Relaxed structures: InGaPAs

In InGaPAs, every P atom was replaced by N or Sb. Each began in the structure of InGaPAs, and the atoms and the lattice relaxed within its symmetry.

InGaPAs (P3m1), relaxed in LDA (SIESTA):
{"group": "P3m1", "cell": {"a": 4.049, "c": 6.679}, "sites": [["As", "1c", "2/3", "1/3", 0.387], ["Ga", "1a", 0, 0, 0.5069], ["In", "1c", "2/3", "1/3", 0.9946], ["P", "1a", 0, 0, 0.8596]]}

InGaNAs (P3m1), relaxed in LDA (SIESTA):
{"group": "P3m1", "cell": {"a": 3.731, "c": 6.16}, "sites": [["As", "1c", "2/3", "1/3", 0.3841], ["Ga", "1a", 0, 0, 0.5451], ["In", "1c", "2/3", "1/3", 0.9584], ["N", "1a", 0, 0, 0.8604]]}
